Relaxed structures: ZrTiO4

In ZrTiO4, a fraction x of the Zr atoms was replaced by Hf. Every composition used one cell of 12 atoms with 2 of these sites, and the atoms and the lattice relaxed.

ZrTiO4 (P21/m), relaxed in PBEsol (VASP):
{"group": "P2_1/m", "cell": {"a": 6.194, "b": 3.849, "c": 9.369, "beta": 91.72}, "sites": [["O", "2e", 0.015, 0.75, 0.5816], ["O", "2e", 0.2348, 0.75, 0.2729], ["O", "2e", 0.2502, 0.25, 0.7388], ["O", "2e", 0.4421, 0.25, 0.0773], ["Ti", "2e", 0.0051, 0.25, 0.626], ["Zr", "2e", 0.4849, 0.75, 0.1472]]}

ZrTiO4 (P21/m), relaxed in LDA+U (SIESTA):
{"group": "P2_1/m", "cell": {"a": 6.177, "b": 3.84, "c": 9.369, "beta": 91.68}, "sites": [["O", "2e", 0.0169, 0.75, 0.5821], ["O", "2e", 0.2375, 0.75, 0.2726], ["O", "2e", 0.2506, 0.25, 0.7421], ["O", "2e", 0.4402, 0.25, 0.0766], ["Ti", "2e", 0.0056, 0.25, 0.6269], ["Zr", "2e", 0.4844, 0.75, 0.1457]]}

HfZrTi2O8 (Pm), relaxed in PBEsol (VASP):
{"group": "Pm", "cell": {"a": 6.182, "b": 3.848, "c": 9.326, "beta": 91.54}, "sites": [["Hf", "1b", 0.4866, 0.5, 0.1468], ["O", "1a", 0.2483, 0, 0.74], ["O", "1a", 0.4484, 0, 0.0812], ["O", "1a", 0.763, 0, 0.7268], ["O", "1a", 0.9865, 0, 0.4174], ["O", "1b", 0.0146, 0.5, 0.5812], ["O", "1b", 0.2356, 0.5, 0.2701], ["O", "1b", 0.5538, 0.5, 0.9245], ["O", "1b", 0.7495, 0.5, 0.2605], ["Ti", "1a", 0.0044, 0, 0.6254], ["Ti", "1b", 0.9955, 0.5, 0.3722], ["Zr", "1a", 0.5137, 0, 0.8538]]}

HfZrTi2O8 (Pm), relaxed in LDA+U (SIESTA):
{"group": "Pm", "cell": {"a": 6.17, "b": 3.84, "c": 9.316, "beta": 91.44}, "sites": [["Hf", "1b", 0.4866, 0.5, 0.1455], ["O", "1a", 0.2482, 0, 0.7436], ["O", "1a", 0.4487, 0, 0.0809], ["O", "1a", 0.7604, 0, 0.727], ["O", "1a", 0.9853, 0, 0.4167], ["O", "1b", 0.0169, 0.5, 0.5816], ["O", "1b", 0.2372, 0.5, 0.2683], ["O", "1b", 0.555, 0.5, 0.925], ["O", "1b", 0.7476, 0.5, 0.2586], ["Ti", "1a", 0.0053, 0, 0.6264], ["Ti", "1b", 0.9949, 0.5, 0.3712], ["Zr", "1a", 0.514, 0, 0.8552]]}

HfTiO4 (P21/m), relaxed in LDA+U (SIESTA):
{"group": "P2_1/m", "cell": {"a": 6.167, "b": 3.841, "c": 9.256, "beta": 91.21}, "sites": [["Hf", "2e", 0.4879, 0.75, 0.1446], ["O", "2e", 0.0142, 0.75, 0.5829], ["O", "2e", 0.2385, 0.75, 0.2681], ["O", "2e", 0.2509, 0.25, 0.7424], ["O", "2e", 0.4544, 0.25, 0.0793], ["Ti", "2e", 0.005, 0.25, 0.6284]]}
